Relaxed structures: In2Al3P5

One point defect at a time was put into In2Al3P5: P vacancy (site 4 of 5); Al-on-In antisite (site 1 of 2). The perfect cell has 30 atoms. Its lattice was held, and the atoms relaxed.

In2Al3P5 (Cm), relaxed in PBEsol (VASP):
{"group": "Cm", "cell": {"a": 6.896, "b": 3.981, "c": 16.432, "beta": 98.04}, "sites": [["Al", "2a", 0.0986, 0.5, 0.7952], ["Al", "2a", 0.2013, 0, 0.6044], ["Al", "2a", 0.4, 0, 0.1995], ["In", "2a", 0.3013, 0.5, 0.4033], ["In", "2a", 0.4993, 0.5, 0.9988], ["P", "2a", 0.0519, 0, 0.1552], ["P", "2a", 0.1462, 0.5, 0.9398], ["P", "2a", 0.2503, 0, 0.7502], ["P", "2a", 0.3529, 0.5, 0.5596], ["P", "2a", 0.4482, 0, 0.3442]]}

A neutral P vacancy (site 4 of 5) in In2Al3P5 (Cm), 30-atom cell, relaxed in PBEsol (VASP):
29
Lattice="0 6.8956 0 5.9718 3.4478 0 -1.9906 -1.1493 -16.2701" pbc="T T T"
In 3.976 2.312 -16.258
In 2 5.735 -16.258
In -0.007 2.295 -16.237
P 3.965 2.293 -13.676
P 1.978 5.736 -13.676
P -0.013 2.291 -13.643
Al 3.959 4.584 -13.023
Al -0.016 4.602 -12.89
Al 1.987 8.029 -12.89
P -0.01 4.672 -10.552
P 2.051 7.999 -10.552
In 2.285 3.618 -9.872
In -0.291 0.272 -9.828
In 4.071 6.508 -9.828
P 2.002 3.454 -7.256
P -0.025 0.018 -7.235
P 3.984 6.865 -7.235
Al 0.003 2.3 -6.482
Al 3.972 2.296 -6.509
Al 1.984 5.74 -6.509
P 0.003 2.3 -4.076
P 1.977 5.75 -4.098
P 3.977 9.181 -4.098
Al 3.971 4.591 -3.36
Al -0.004 4.598 -3.337
Al 1.99 8.041 -3.337
P 0.002 4.603 -0.95
P 3.971 4.591 -0.971
P 1.997 8.044 -0.95

A neutral Al-on-In antisite (site 1 of 2) in In2Al3P5 (Cm), 30-atom cell, relaxed in PBEsol (VASP):
30
Lattice="0 6.8956 0 5.9718 3.4478 0 -1.9906 -1.1493 -16.2701" pbc="T T T"
P 3.98 2.298 -13.893
P -0.001 2.299 -13.753
P 1.991 5.745 -13.753
Al 2.004 1.157 -13.061
Al -0.016 4.607 -13.061
Al 3.981 4.578 -13.061
P 1.996 1.153 -10.696
P -0.01 4.604 -10.696
P 3.983 4.585 -10.696
In 0.005 0.003 -9.714
In 1.984 3.451 -9.726
In 3.98 6.889 -9.726
P 0.003 0.002 -7.154
P 1.99 3.45 -7.171
P 3.982 6.894 -7.171
Al 0.001 2.305 -6.421
Al 3.977 2.296 -6.426
Al 1.997 5.744 -6.421
P -0.001 2.313 -4.037
P 3.968 2.291 -4.042
P 2.002 5.739 -4.037
Al 1.973 1.139 -3.289
Al -0.001 4.617 -3.29
Al 3.998 4.586 -3.29
P 1.89 1.091 -0.921
P 4.084 4.539 -0.922
P 0.001 4.715 -0.922
Al 0.001 0.001 -0.036
In 1.991 3.449 -0.03
In 3.982 6.896 -0.03
